Relaxed structures: Y4ZnN3

One point defect at a time was put into Y4ZnN3: Y-on-Zn antisite; N interstitial; H interstitial. The perfect cell has 48 atoms. Its lattice was held, and the atoms relaxed.

Y4ZnN3 (P63/mmc), relaxed in r2SCAN+rVV10:
{"group": "P6_3/mmc", "cell": {"a": 3.468, "c": 26.197}, "sites": [["N", "2a", 0, 0, 0], ["N", "4f", "1/3", "2/3", 0.6091], ["Y", "4e", 0, 0, 0.1587], ["Y", "4f", "1/3", "2/3", 0.0526], ["Zn", "2c", "1/3", "2/3", 0.25]]}

A neutral Y-on-Zn antisite in Y4ZnN3 (P63/mmc), 48-atom cell, relaxed in r2SCAN:
{"group": "P-62m", "cell": {"a": 6.021, "c": 26.293}, "sites": [["N", "2e", 0, 0, 0.1377], ["N", "4h", "1/3", "2/3", 0.1377], ["N", "6i", 0, 0.3328, 0.2455], ["N", "6i", 0, 0.6658, 0.3537], ["Y", "1b", 0, 0, 0.5], ["Y", "2e", 0, 0, 0.2969], ["Y", "4h", "1/3", "2/3", 0.2966], ["Y", "6i", 0, 0.3333, 0.0883], ["Y", "6i", 0, 0.3397, 0.4009], ["Y", "6i", 0, 0.6667, 0.1929], ["Zn", "2d", "1/3", "2/3", 0.5], ["Zn", "3f", 0, 0.6668, 0]]}

A neutral Y-on-Zn antisite in Y4ZnN3 (P63/mmc), 48-atom cell, relaxed in PBEsol:
{"group": "P-62m", "cell": {"a": 5.963, "c": 26.119}, "sites": [["N", "2e", 0, 0, 0.1373], ["N", "4h", "1/3", "2/3", 0.1373], ["N", "6i", 0, 0.3329, 0.2456], ["N", "6i", 0, 0.6662, 0.3542], ["Y", "1b", 0, 0, 0.5], ["Y", "2e", 0, 0, 0.297], ["Y", "4h", "1/3", "2/3", 0.2968], ["Y", "6i", 0, 0.3333, 0.0894], ["Y", "6i", 0, 0.3387, 0.4006], ["Y", "6i", 0, 0.6667, 0.1936], ["Zn", "2d", "1/3", "2/3", 0.5], ["Zn", "3f", 0, 0.6667, 0]]}

A neutral Y-on-Zn antisite in Y4ZnN3 (P63/mmc), 48-atom cell, relaxed in r2SCAN+rVV10:
{"group": "P-62m", "cell": {"a": 6.006, "c": 26.197}, "sites": [["N", "2e", 0, 0, 0.1376], ["N", "4h", "1/3", "2/3", 0.1376], ["N", "6i", 0, 0.3329, 0.2456], ["N", "6i", 0, 0.6659, 0.3538], ["Y", "1b", 0, 0, 0.5], ["Y", "2e", 0, 0, 0.2971], ["Y", "4h", "1/3", "2/3", 0.2967], ["Y", "6i", 0, 0.3333, 0.0881], ["Y", "6i", 0, 0.3397, 0.4012], ["Y", "6i", 0, 0.6667, 0.1929], ["Zn", "2d", "1/3", "2/3", 0.5], ["Zn", "3f", 0, 0.6668, 0]]}

A neutral N interstitial in Y4ZnN3 (P63/mmc), 48-atom cell, relaxed in r2SCAN:
{"group": "P31m", "cell": {"a": 6.021, "c": 26.293}, "sites": [["N", "1a", 0, 0, 0.1084], ["N", "1a", 0, 0, 0.287], ["N", "1a", 0, 0, 0.397], ["N", "2b", "1/3", "2/3", 0.1091], ["N", "2b", "1/3", "2/3", 0.3909], ["N", "3c", 0, 0.3335, 0.9999], ["N", "3c", 0, 0.3335, 0.5014], ["N", "3c", 0, 0.6667, 0.891], ["N", "3c", 0, 0.6671, 0.6101], ["Y", "1a", 0, 0, 0.5537], ["Y", "1a", 0, 0, 0.9468], ["Y", "2b", "1/3", "2/3", 0.5536], ["Y", "2b", "1/3", "2/3", 0.947], ["Y", "3c", 0, 0.3202, 0.3425], ["Y", "3c", 0, 0.3333, 0.6594], ["Y", "3c", 0, 0.3334, 0.8414], ["Y", "3c", 0, 0.3372, 0.1573], ["Y", "3c", 0, 0.666, 0.4487], ["Y", "3c", 0, 0.6682, 0.0518], ["Zn", "1a", 0, 0, 0.7504], ["Zn", "2b", "1/3", "2/3", 0.7505], ["Zn", "3c", 0, 0.6893, 0.2469]]}

A neutral N interstitial in Y4ZnN3 (P63/mmc), 48-atom cell, relaxed in PBEsol:
{"group": "P31m", "cell": {"a": 5.963, "c": 26.119}, "sites": [["N", "1a", 0, 0, 0.1087], ["N", "1a", 0, 0, 0.2881], ["N", "1a", 0, 0, 0.3969], ["N", "2b", "1/3", "2/3", 0.1092], ["N", "2b", "1/3", "2/3", 0.3905], ["N", "3c", 0, 0.333, 0.5014], ["N", "3c", 0, 0.3335, 0.9997], ["N", "3c", 0, 0.6667, 0.8904], ["N", "3c", 0, 0.667, 0.6106], ["Y", "1a", 0, 0, 0.5535], ["Y", "1a", 0, 0, 0.9472], ["Y", "2b", "1/3", "2/3", 0.5533], ["Y", "2b", "1/3", "2/3", 0.9473], ["Y", "3c", 0, 0.3209, 0.3433], ["Y", "3c", 0, 0.3334, 0.6586], ["Y", "3c", 0, 0.3334, 0.8422], ["Y", "3c", 0, 0.337, 0.1566], ["Y", "3c", 0, 0.666, 0.449], ["Y", "3c", 0, 0.668, 0.0515], ["Zn", "1a", 0, 0, 0.7504], ["Zn", "2b", "1/3", "2/3", 0.7504], ["Zn", "3c", 0, 0.6914, 0.2466]]}

A neutral N interstitial in Y4ZnN3 (P63/mmc), 48-atom cell, relaxed in r2SCAN+rVV10:
{"group": "P31m", "cell": {"a": 6.006, "c": 26.197}, "sites": [["N", "1a", 0, 0, 0.1087], ["N", "1a", 0, 0, 0.2863], ["N", "1a", 0, 0, 0.3967], ["N", "2b", "1/3", "2/3", 0.1092], ["N", "2b", "1/3", "2/3", 0.3908], ["N", "3c", 0, 0.3335, 0.9999], ["N", "3c", 0, 0.3335, 0.5014], ["N", "3c", 0, 0.6667, 0.8909], ["N", "3c", 0, 0.6671, 0.6102], ["Y", "1a", 0, 0, 0.5537], ["Y", "1a", 0, 0, 0.9468], ["Y", "2b", "1/3", "2/3", 0.5537], ["Y", "2b", "1/3", "2/3", 0.9469], ["Y", "3c", 0, 0.3205, 0.3421], ["Y", "3c", 0, 0.3333, 0.6596], ["Y", "3c", 0, 0.3334, 0.8412], ["Y", "3c", 0, 0.3372, 0.1577], ["Y", "3c", 0, 0.6659, 0.4485], ["Y", "3c", 0, 0.6681, 0.052], ["Zn", "1a", 0, 0, 0.7504], ["Zn", "2b", "1/3", "2/3", 0.7505], ["Zn", "3c", 0, 0.6867, 0.2471]]}

A neutral H interstitial in Y4ZnN3 (P63/mmc), 48-atom cell, relaxed in r2SCAN:
{"group": "P31m", "cell": {"a": 6.021, "c": 26.293}, "sites": [["H", "1a", 0, 0, 0.2922], ["N", "1a", 0, 0, 0.1088], ["N", "1a", 0, 0, 0.3946], ["N", "2b", "1/3", "2/3", 0.1087], ["N", "2b", "1/3", "2/3", 0.3915], ["N", "3c", 0, 0.3333, 0.9997], ["N", "3c", 0, 0.3336, 0.5011], ["N", "3c", 0, 0.6667, 0.8908], ["N", "3c", 0, 0.6668, 0.6097], ["Y", "1a", 0, 0, 0.5532], ["Y", "1a", 0, 0, 0.9466], ["Y", "2b", "1/3", "2/3", 0.5532], ["Y", "2b", "1/3", "2/3", 0.9467], ["Y", "3c", 0, 0.3263, 0.3423], ["Y", "3c", 0, 0.3333, 0.8411], ["Y", "3c", 0, 0.3334, 0.659], ["Y", "3c", 0, 0.3345, 0.1571], ["Y", "3c", 0, 0.6663, 0.4481], ["Y", "3c", 0, 0.667, 0.0515], ["Zn", "1a", 0, 0, 0.7502], ["Zn", "2b", "1/3", "2/3", 0.7501], ["Zn", "3c", 0, 0.6529, 0.2497]]}

A neutral H interstitial in Y4ZnN3 (P63/mmc), 48-atom cell, relaxed in PBEsol:
{"group": "P31m", "cell": {"a": 5.963, "c": 26.119}, "sites": [["H", "1a", 0, 0, 0.2917], ["N", "1a", 0, 0, 0.1092], ["N", "1a", 0, 0, 0.3939], ["N", "2b", "1/3", "2/3", 0.1092], ["N", "2b", "1/3", "2/3", 0.3908], ["N", "3c", 0, 0.3334, 0.5009], ["N", "3c", 0, 0.3334, 0.9997], ["N", "3c", 0, 0.6667, 0.8903], ["N", "3c", 0, 0.6668, 0.6101], ["Y", "1a", 0, 0, 0.5528], ["Y", "1a", 0, 0, 0.9471], ["Y", "2b", "1/3", "2/3", 0.5528], ["Y", "2b", "1/3", "2/3", 0.9472], ["Y", "3c", 0, 0.3269, 0.3431], ["Y", "3c", 0, 0.3334, 0.8421], ["Y", "3c", 0, 0.3334, 0.6581], ["Y", "3c", 0, 0.3343, 0.1565], ["Y", "3c", 0, 0.6664, 0.4484], ["Y", "3c", 0, 0.667, 0.0513], ["Zn", "1a", 0, 0, 0.7502], ["Zn", "2b", "1/3", "2/3", 0.7501], ["Zn", "3c", 0, 0.6551, 0.2498]]}

A neutral H interstitial in Y4ZnN3 (P63/mmc), 48-atom cell, relaxed in r2SCAN+rVV10:
{"group": "P31m", "cell": {"a": 6.006, "c": 26.197}, "sites": [["H", "1a", 0, 0, 0.2915], ["N", "1a", 0, 0, 0.1089], ["N", "1a", 0, 0, 0.3944], ["N", "2b", "1/3", "2/3", 0.1089], ["N", "2b", "1/3", "2/3", 0.3914], ["N", "3c", 0, 0.3334, 0.9997], ["N", "3c", 0, 0.3336, 0.501], ["N", "3c", 0, 0.6667, 0.8907], ["N", "3c", 0, 0.6668, 0.6098], ["Y", "1a", 0, 0, 0.5533], ["Y", "1a", 0, 0, 0.9465], ["Y", "2b", "1/3", "2/3", 0.5533], ["Y", "2b", "1/3", "2/3", 0.9466], ["Y", "3c", 0, 0.3266, 0.3421], ["Y", "3c", 0, 0.3333, 0.8409], ["Y", "3c", 0, 0.3334, 0.6593], ["Y", "3c", 0, 0.3345, 0.1574], ["Y", "3c", 0, 0.6663, 0.448], ["Y", "3c", 0, 0.6671, 0.0516], ["Zn", "1a", 0, 0, 0.7502], ["Zn", "2b", "1/3", "2/3", 0.7502], ["Zn", "3c", 0, 0.6539, 0.2497]]}
